Relaxed structures: Mg2GeO4

A uniaxial stress strained Mg2GeO4 along [001]. Positive strain is tensile. The atoms and the rest of the lattice relaxed, so that the only stress is the imposed one.

Mg2GeO4 (Fd-3m), relaxed in r2SCAN-L (VASP):
{"group": "Fd-3m", "origin": 2, "cell": {"a": 8.25}, "sites": [["Ge", "8b", 0.125, 0.125, 0.625], ["Mg", "16c", 0, 0, 0], ["O", "32e", 0.0005, 0.0005, 0.2495]]}

Mg2GeO4 (Fd-3m), +1.2% uniaxial strain along [001], relaxed in r2SCAN (VASP):
{"group": "I4_1/amd", "origin": 2, "cell": {"a": 5.809, "c": 8.341}, "sites": [["Ge", "4b", 0, 0.25, 0.375], ["Mg", "8c", 0, 0, 0], ["O", "16h", 0, 0.0007, 0.2493]]}

Mg2GeO4 (Fd-3m), +1.2% uniaxial strain along [001], relaxed in PBEsol (VASP):
{"group": "I4_1/amd", "origin": 2, "cell": {"a": 5.821, "c": 8.36}, "sites": [["Ge", "4b", 0, 0.25, 0.375], ["Mg", "8c", 0, 0, 0], ["O", "16h", 0, 0.0008, 0.2492]]}

Mg2GeO4 (Fd-3m), +1.2% uniaxial strain along [001], relaxed in r2SCAN-L (VASP):
{"group": "I4_1/amd", "origin": 2, "cell": {"a": 5.815, "c": 8.349}, "sites": [["Ge", "4b", 0, 0.25, 0.375], ["Mg", "8c", 0, 0, 0], ["O", "16h", 0, 0, 0.2488]]}

Mg2GeO4 (Fd-3m), +2.4% uniaxial strain along [001], relaxed in r2SCAN (VASP):
{"group": "I4_1/amd", "origin": 2, "cell": {"a": 5.791, "c": 8.439}, "sites": [["Ge", "4b", 0, 0.25, 0.375], ["Mg", "8c", 0, 0, 0], ["O", "16h", 0, 0.0015, 0.2488]]}

Mg2GeO4 (Fd-3m), +2.4% uniaxial strain along [001], relaxed in PBEsol (VASP):
{"group": "I4_1/amd", "origin": 2, "cell": {"a": 5.803, "c": 8.459}, "sites": [["Ge", "4b", 0, 0.25, 0.375], ["Mg", "8c", 0, 0, 0], ["O", "16h", 0, 0.0016, 0.2487]]}

Mg2GeO4 (Fd-3m), +2.4% uniaxial strain along [001], relaxed in r2SCAN-L (VASP):
{"group": "I4_1/amd", "origin": 2, "cell": {"a": 5.796, "c": 8.448}, "sites": [["Ge", "4b", 0, 0.25, 0.375], ["Mg", "8c", 0, 0, 0], ["O", "16h", 0, 0.0008, 0.2482]]}

Mg2GeO4 (Fd-3m), +3.6% uniaxial strain along [001], relaxed in r2SCAN (VASP):
{"group": "I4_1/amd", "origin": 2, "cell": {"a": 5.773, "c": 8.538}, "sites": [["Ge", "4b", 0, 0.25, 0.375], ["Mg", "8c", 0, 0, 0], ["O", "16h", 0, 0.0021, 0.2486]]}

Mg2GeO4 (Fd-3m), +3.6% uniaxial strain along [001], relaxed in PBEsol (VASP):
{"group": "I4_1/amd", "origin": 2, "cell": {"a": 5.785, "c": 8.558}, "sites": [["Ge", "4b", 0, 0.25, 0.375], ["Mg", "8c", 0, 0, 0], ["O", "16h", 0, 0.0023, 0.2484]]}

Mg2GeO4 (Fd-3m), +3.6% uniaxial strain along [001], relaxed in r2SCAN-L (VASP):
{"group": "I4_1/amd", "origin": 2, "cell": {"a": 5.778, "c": 8.547}, "sites": [["Ge", "4b", 0, 0.25, 0.375], ["Mg", "8c", 0, 0, 0], ["O", "16h", 0, 0.0015, 0.2479]]}

Mg2GeO4 (Fd-3m), +3.6% uniaxial strain along [001], other dimensions held, relaxed in r2SCAN (VASP):
{"group": "I4_1/amd", "origin": 2, "cell": {"a": 5.828, "c": 8.538}, "sites": [["Ge", "4b", 0, 0.25, 0.375], ["Mg", "8c", 0, 0, 0], ["O", "16h", 0, 0.002, 0.2494]]}

Mg2GeO4 (Fd-3m), +3.6% uniaxial strain along [001], other dimensions held, relaxed in PBEsol (VASP):
{"group": "I4_1/amd", "origin": 2, "cell": {"a": 5.841, "c": 8.558}, "sites": [["Ge", "4b", 0, 0.25, 0.375], ["Mg", "8c", 0, 0, 0], ["O", "16h", 0, 0.0021, 0.2492]]}

Mg2GeO4 (Fd-3m), +3.6% uniaxial strain along [001], other dimensions held, relaxed in r2SCAN-L (VASP):
{"group": "I4_1/amd", "origin": 2, "cell": {"a": 5.834, "c": 8.547}, "sites": [["Ge", "4b", 0, 0.25, 0.375], ["Mg", "8c", 0, 0, 0], ["O", "16h", 0, 0.0014, 0.2487]]}
